Computed properties of InAlPBi (Pmm2)

This crystal was built from InAlPSb (Pmm2; itself made from InAlSb2 by substitution) by replacing Sb by Bi.

GPAW relaxed the cell in PBE, with GPAW's PBE PAW data sets, plane waves to 550 eV, Gaussian smearing of 0.02 eV. A copy was also relaxed with the machine-learned potential PET-MAD-S 1.6, r2SCAN (VASP) and revPBE+D3(BJ) (VASP).

Computing times, on virtual CPUs of a shared server
Method | k-points | One run
PBE (GPAW) | 7×7×5 | 59 s on 2 CPUs
revPBE+D3(BJ) (VASP) | 7×7×5 | not given
r2SCAN (VASP) | 7×7×5 | not given
PET-MAD-S 1.6 | n/a | under 1 s on 1 CPU
One run is the wall time to compute the 4-atom cell from scratch, at fixed geometry with those k-points, plus any analysis of its bands, orbitals and charges, which differs between methods.

The formation energy's elemental references include orthorhombic P.

data_InAlPBi
_symmetry_space_group_name_H-M 'Pmm2'
_symmetry_Int_Tables_number 25
_cell_length_a 4.287
_cell_length_b 4.388
_cell_length_c 6.214
_cell_angle_alpha 90
_cell_angle_beta 90
_cell_angle_gamma 90
loop_
_atom_site_label
_atom_site_fract_x
_atom_site_fract_y
_atom_site_fract_z
Al1 0 0 0.9679
P1 0.5 0 0.7685
In1 0.5 0.5 0.5348
Bi1 0 0.5 0.2288

Property | PBE | PET-MAD-S 1.6 | r2SCAN | revPBE+D3(BJ)
Formation energy (eV/atom) | −0.105 | −0.191 | −0.175 | 0.033
Volume per atom (Å³) | 29.22 | 28.50 | 28.56 | 27.91
Bulk modulus (GPa) | 49 | 54 | 56 | 55
Highest TO phonon at Γ (cm⁻¹) | 334 | 361 | 350 | 372

It has no band gap in PBE.

At 0 K, PBE finds no imaginary vibration at the zone centre.